Relaxed structures: InGaSe3

Sheets with different numbers of (001) layers were taken from layered InGaSe3, stacked as in the bulk. Indices refer to the conventional cell of the ordered crystal (C2/m). Each sheet stands free in vacuum, and its atoms and in-plane lattice relaxed.

InGaSe3 (C2/m), relaxed in r2SCAN+D3(BJ):
{"group": "C2/m", "cell": {"a": 13.24, "b": 3.847, "c": 10.442, "beta": 95.06}, "sites": [["Ga", "4i", 0.0791, 0.5, 0.8015], ["In", "4i", 0.1562, 0, 0.3845], ["Se", "4i", 0.105, 0.5, 0.2188], ["Se", "4i", 0.1412, 0.5, 0.5757], ["Se", "4i", 0.147, 0, 0.907]]}

InGaSe3 (C2/m), relaxed in rVV10:
{"group": "C2/m", "cell": {"a": 13.386, "b": 3.941, "c": 10.447, "beta": 95.32}, "sites": [["Ga", "4i", 0.0788, 0.5, 0.8062], ["In", "4i", 0.1576, 0, 0.3797], ["Se", "4i", 0.1074, 0.5, 0.209], ["Se", "4i", 0.1381, 0.5, 0.5741], ["Se", "4i", 0.1499, 0, 0.9135]]}

A sheet of InGaSe3 (C2/m), 1 layer, unstable to distortion according to a learned potential, relaxed in r2SCAN+D3(BJ):
10
Lattice="6.894 0.0298 0 -1.0832 3.6801 0 0 0 21.6002" pbc="T T F"
Se 3.852 3.133 6.539
Ga 5.148 1.515 7.648
Se 0.576 2.169 7.874
In 1.629 0.479 9.603
Se 4.167 1.227 10.009
Se 0.723 2.212 11.591
In 3.261 2.959 11.997
Se 4.314 1.27 13.726
Ga -0.258 1.924 13.952
Se 1.038 0.306 15.061

A sheet of InGaSe3 (C2/m), 1 layer, unstable to distortion according to a learned potential, relaxed in rVV10:
10
Lattice="6.9687 0.0122 0 -1.1047 3.7529 0 0 0 21.6002" pbc="T T F"
Se 3.85 3.172 6.49
Ga 5.226 1.538 7.598
Se 0.63 2.225 7.763
In 1.681 0.495 9.549
Se 4.254 1.252 10.034
Se 0.68 2.239 11.566
In 3.253 2.997 12.051
Se 4.304 1.267 13.837
Ga -0.292 1.953 14.003
Se 1.084 0.319 15.11

A sheet of InGaSe3 (C2/m), 2 layers, relaxed in r2SCAN+D3(BJ):
20
Lattice="6.892 0.0264 0 -1.0848 3.6852 0 0 0 32.002" pbc="T T F"
Se 3.806 3.123 6.539
Ga 5.098 1.501 7.649
Se 0.529 2.158 7.877
In 1.582 0.466 9.603
Se 4.119 1.213 10.009
Se 0.677 2.202 11.591
In 3.218 2.95 11.998
Se 4.261 1.254 13.725
Ga -0.311 1.911 13.942
Se 1.001 0.295 15.041
Se 2.965 2.875 16.96
Ga 4.277 1.259 18.06
Se -0.295 1.915 18.277
In 0.748 0.22 20.004
Se 3.289 0.968 20.411
Se -0.153 1.957 21.993
In 2.385 2.704 22.399
Se 3.438 1.012 24.124
Ga 5.76 1.696 24.353
Se 0.161 0.047 25.463

A sheet of InGaSe3 (C2/m), 2 layers, relaxed in rVV10:
20
Lattice="6.9712 0.0062 0 -1.1084 3.7654 0 0 0 32.002" pbc="T T F"
Se 3.838 3.176 6.471
Ga 5.203 1.532 7.583
Se 0.608 2.225 7.757
In 1.662 0.489 9.535
Se 4.235 1.247 10.016
Se 0.666 2.242 11.556
In 3.246 3.001 12.036
Se 4.284 1.261 13.82
Ga -0.313 1.954 13.974
Se 1.065 0.313 15.089
Se 2.938 2.911 16.913
Ga 4.315 1.27 18.028
Se -0.281 1.963 18.182
In 0.756 0.223 19.966
Se 3.337 0.982 20.446
Se -0.233 1.977 21.986
In 2.34 2.735 22.466
Se 3.395 0.999 24.245
Ga 5.77 1.698 24.419
Se 0.164 0.048 25.531
